Relaxed structures: Ni3AuO

In Ni3AuO, one Au atom in 7 was replaced by Fe or Ga. All runs used one cell of 35 atoms, in which the atoms and the lattice relaxed.

Ni3AuO (Pm-3m), relaxed in SG4 (VASP):
{"group": "Pm-3m", "cell": {"a": 3.813}, "sites": [["Au", "1a", 0, 0, 0], ["Ni", "3c", 0, 0.5, 0.5], ["O", "1b", 0.5, 0.5, 0.5]]}

Ni3AuO (Pm-3m), relaxed in r2SCAN+rVV10 (our DFT code):
{"group": "Pm-3m", "cell": {"a": 3.817}, "sites": [["Au", "1a", 0, 0, 0], ["Ni", "3c", 0, 0.5, 0.5], ["O", "1b", 0.5, 0.5, 0.5]]}

Fe substituting for Au in Ni3AuO (Pm-3m), 1 in 7, spin-polarized, relaxed in r2SCAN (our DFT code):
{"group": "R-3", "cell": {"a": 14.324, "c": 6.637}, "sites": [["Au", "18f", 0.0481, 0.2385, 0.6679], ["Fe", "3a", 0, 0, 0], ["Ni", "9e", 0, 0.5, 0], ["Ni", "18f", 0.0225, 0.1158, 0.3266], ["Ni", "18f", 0.023, 0.6184, 0.3308], ["Ni", "18f", 0.0693, 0.8618, 0.9999], ["O", "3b", 0, 0, 0.5], ["O", "18f", 0.0475, 0.2386, 0.1723]]}

Fe substituting for Au in Ni3AuO (Pm-3m), 1 in 7, spin-polarized, relaxed in PBEsol (our DFT code):
{"group": "R-3", "cell": {"a": 14.211, "c": 6.585}, "sites": [["Au", "18f", 0.0479, 0.2383, 0.6657], ["Fe", "3a", 0, 0, 0], ["Ni", "9e", 0, 0.5, 0], ["Ni", "18f", 0.0228, 0.1156, 0.3243], ["Ni", "18f", 0.0237, 0.6186, 0.3338], ["Ni", "18f", 0.0692, 0.8617, 0], ["O", "3b", 0, 0, 0.5], ["O", "18f", 0.0478, 0.2394, 0.1682]]}

Fe substituting for Au in Ni3AuO (Pm-3m), 1 in 7, spin-polarized, relaxed in r2SCAN+rVV10 (our DFT code):
{"group": "R-3", "cell": {"a": 14.255, "c": 6.606}, "sites": [["Au", "18f", 0.048, 0.2383, 0.6667], ["Fe", "3a", 0, 0, 0], ["Ni", "9e", 0, 0.5, 0], ["Ni", "18f", 0.0227, 0.1158, 0.3252], ["Ni", "18f", 0.0234, 0.6185, 0.3322], ["Ni", "18f", 0.0696, 0.8619, 0], ["O", "3b", 0, 0, 0.5], ["O", "18f", 0.0473, 0.2392, 0.1699]]}

Ga substituting for Au in Ni3AuO (Pm-3m), 1 in 7, relaxed in r2SCAN (our DFT code):
{"group": "R-3", "cell": {"a": 14.301, "c": 6.625}, "sites": [["Au", "18f", 0.048, 0.2385, 0.6654], ["Ga", "3a", 0, 0, 0], ["Ni", "9e", 0, 0.5, 0], ["Ni", "18f", 0.023, 0.1162, 0.3261], ["Ni", "18f", 0.0236, 0.6186, 0.3341], ["Ni", "18f", 0.0694, 0.8611, 0.0003], ["O", "3b", 0, 0, 0.5], ["O", "18f", 0.0478, 0.2393, 0.1677]]}

Ga substituting for Au in Ni3AuO (Pm-3m), 1 in 7, relaxed in PBEsol (our DFT code):
{"group": "R-3", "cell": {"a": 14.216, "c": 6.59}, "sites": [["Au", "18f", 0.0481, 0.2385, 0.6654], ["Ga", "3a", 0, 0, 0], ["Ni", "9e", 0, 0.5, 0], ["Ni", "18f", 0.0231, 0.116, 0.3251], ["Ni", "18f", 0.0236, 0.6185, 0.334], ["Ni", "18f", 0.0692, 0.8616, 0.0001], ["O", "3b", 0, 0, 0.5], ["O", "18f", 0.048, 0.24, 0.1685]]}

Ga substituting for Au in Ni3AuO (Pm-3m), 1 in 7, relaxed in SG4 (VASP):
{"group": "R-3", "cell": {"a": 14.23, "c": 6.595}, "sites": [["Au", "18f", 0.048, 0.2385, 0.6654], ["Ga", "3a", 0, 0, 0], ["Ni", "9e", 0, 0.5, 0], ["Ni", "18f", 0.0231, 0.1161, 0.3254], ["Ni", "18f", 0.0236, 0.6185, 0.334], ["Ni", "18f", 0.0695, 0.8611, 0], ["O", "3b", 0, 0, 0.5], ["O", "18f", 0.0479, 0.2396, 0.1684]]}

Ga substituting for Au in Ni3AuO (Pm-3m), 1 in 7, relaxed in r2SCAN+rVV10 (our DFT code):
{"group": "R-3", "cell": {"a": 14.244, "c": 6.6}, "sites": [["Au", "18f", 0.048, 0.2385, 0.6653], ["Ga", "3a", 0, 0, 0], ["Ni", "9e", 0, 0.5, 0], ["Ni", "18f", 0.023, 0.116, 0.3257], ["Ni", "18f", 0.0236, 0.6185, 0.334], ["Ni", "18f", 0.0696, 0.8609, 0], ["O", "3b", 0, 0, 0.5], ["O", "18f", 0.0478, 0.2393, 0.168]]}
